Relaxed structures: PdTe4

In PdTe4, one Te atom in 32 (4-fold site) was replaced by P or Se. All runs used one cell of 40 atoms, in which the atoms and the lattice relaxed.

PdTe4 (Pmna), relaxed in r2SCAN+D3(BJ):
{"group": "Pmna", "cell": {"a": 7.352, "b": 7.0, "c": 5.436}, "sites": [["Pd", "2a", 0, 0, 0], ["Te", "4g", 0.25, 0.2056, 0.75], ["Te", "4h", 0, 0.2932, 0.322]]}

PdTe4 (Pmna), relaxed in rVV10:
{"group": "Pmna", "cell": {"a": 7.535, "b": 7.133, "c": 5.518}, "sites": [["Pd", "2a", 0, 0, 0], ["Te", "4g", 0.25, 0.2061, 0.75], ["Te", "4h", 0, 0.2971, 0.3202]]}

P substituting for Te (4-fold site) in PdTe4 (Pmna), 1 in 32, relaxed in r2SCAN+D3(BJ):
{"group": "C2", "cell": {"a": 18.114, "b": 14.134, "c": 10.754, "beta": 126.09}, "sites": [["P", "2a", 0, 0.1892, 0], ["Pd", "4c", 0.1206, 0.1195, 0.2428], ["Pd", "4c", 0.1229, 0.1248, 0.7548], ["Pd", "4c", 0.1255, 0.631, 0.2477], ["Pd", "4c", 0.1264, 0.6289, 0.7506], ["Te", "2a", 0, 0.735, 0], ["Te", "2b", 0, 0.2232, 0.5], ["Te", "2b", 0, 0.7341, 0.5], ["Te", "4c", 0.0002, 0.0136, 0.749], ["Te", "4c", 0.0013, 0.5304, 0.2524], ["Te", "4c", 0.097, 0.2672, 0.9077], ["Te", "4c", 0.1154, 0.2699, 0.3926], ["Te", "4c", 0.119, 0.4821, 0.0851], ["Te", "4c", 0.1229, 0.4817, 0.588], ["Te", "4c", 0.1268, 0.9741, 0.0912], ["Te", "4c", 0.1291, 0.9792, 0.5965], ["Te", "4c", 0.1297, 0.777, 0.4142], ["Te", "4c", 0.1297, 0.7745, 0.9141], ["Te", "4c", 0.2427, 0.2274, 0.2421], ["Te", "4c", 0.2472, 0.2298, 0.7571], ["Te", "4c", 0.2486, 0.5228, 0.9963], ["Te", "4c", 0.2487, 0.5253, 0.4949]]}

P substituting for Te (4-fold site) in PdTe4 (Pmna), 1 in 32, relaxed in rVV10:
{"group": "C2", "cell": {"a": 18.497, "b": 14.382, "c": 10.92, "beta": 125.77}, "sites": [["P", "2a", 0, 0.1885, 0], ["Pd", "4c", 0.1206, 0.1198, 0.2435], ["Pd", "4c", 0.1228, 0.1254, 0.7551], ["Pd", "4c", 0.1256, 0.6311, 0.2474], ["Pd", "4c", 0.1265, 0.6284, 0.7497], ["Te", "2a", 0, 0.7349, 0], ["Te", "2b", 0, 0.224, 0.5], ["Te", "2b", 0, 0.7336, 0.5], ["Te", "4c", 0.0001, 0.0135, 0.748], ["Te", "4c", 0.0011, 0.53, 0.2517], ["Te", "4c", 0.0973, 0.2689, 0.9096], ["Te", "4c", 0.1173, 0.2721, 0.3948], ["Te", "4c", 0.1202, 0.4799, 0.0862], ["Te", "4c", 0.1232, 0.4788, 0.5885], ["Te", "4c", 0.126, 0.9724, 0.0918], ["Te", "4c", 0.129, 0.9773, 0.5977], ["Te", "4c", 0.1292, 0.7792, 0.4127], ["Te", "4c", 0.1293, 0.776, 0.9117], ["Te", "4c", 0.2431, 0.228, 0.2434], ["Te", "4c", 0.2472, 0.2306, 0.7573], ["Te", "4c", 0.2486, 0.5252, 0.4946], ["Te", "4c", 0.2492, 0.5228, 0.9958]]}

Se substituting for Te (4-fold site) in PdTe4 (Pmna), 1 in 32, relaxed in r2SCAN+D3(BJ):
{"group": "C2", "cell": {"a": 18.21, "b": 14.014, "c": 10.844, "beta": 126.54}, "sites": [["Pd", "4c", 0.1221, 0.1245, 0.2449], ["Pd", "4c", 0.1248, 0.124, 0.7514], ["Pd", "4c", 0.1252, 0.6264, 0.7504], ["Pd", "4c", 0.126, 0.6272, 0.2505], ["Se", "2a", 0, 0.2177, 0], ["Te", "2a", 0, 0.7301, 0], ["Te", "2b", 0, 0.2257, 0.5], ["Te", "2b", 0, 0.7307, 0.5], ["Te", "4c", 0.0017, 0.019, 0.754], ["Te", "4c", 0.0019, 0.525, 0.254], ["Te", "4c", 0.1132, 0.2673, 0.9067], ["Te", "4c", 0.121, 0.2718, 0.4036], ["Te", "4c", 0.1217, 0.4789, 0.0872], ["Te", "4c", 0.1246, 0.4791, 0.5898], ["Te", "4c", 0.1263, 0.9781, 0.5906], ["Te", "4c", 0.1266, 0.7728, 0.9124], ["Te", "4c", 0.1266, 0.9767, 0.0909], ["Te", "4c", 0.128, 0.7737, 0.4139], ["Te", "4c", 0.2463, 0.2277, 0.2435], ["Te", "4c", 0.2476, 0.025, 0.4986], ["Te", "4c", 0.2476, 0.5214, 0.9995], ["Te", "4c", 0.2487, 0.2293, 0.7514]]}

Se substituting for Te (4-fold site) in PdTe4 (Pmna), 1 in 32, relaxed in rVV10:
{"group": "C2", "cell": {"a": 18.602, "b": 14.275, "c": 11.009, "beta": 126.26}, "sites": [["Pd", "4c", 0.1222, 0.1246, 0.2454], ["Pd", "4c", 0.1247, 0.1243, 0.7513], ["Pd", "4c", 0.1253, 0.6262, 0.7503], ["Pd", "4c", 0.1259, 0.6271, 0.2502], ["Se", "2a", 0, 0.2176, 0], ["Te", "2a", 0, 0.7303, 0], ["Te", "2b", 0, 0.2265, 0.5], ["Te", "2b", 0, 0.7304, 0.5], ["Te", "4c", 0.0013, 0.0191, 0.7529], ["Te", "4c", 0.0014, 0.5246, 0.2526], ["Te", "4c", 0.1137, 0.2693, 0.9072], ["Te", "4c", 0.1218, 0.2739, 0.4037], ["Te", "4c", 0.1224, 0.4768, 0.0883], ["Te", "4c", 0.1248, 0.4769, 0.5904], ["Te", "4c", 0.1261, 0.9763, 0.5913], ["Te", "4c", 0.1262, 0.9749, 0.0914], ["Te", "4c", 0.1264, 0.7747, 0.911], ["Te", "4c", 0.1275, 0.7756, 0.4124], ["Te", "4c", 0.2466, 0.228, 0.2443], ["Te", "4c", 0.2481, 0.0246, 0.4987], ["Te", "4c", 0.2483, 0.5212, 0.9994], ["Te", "4c", 0.2487, 0.2295, 0.7516]]}
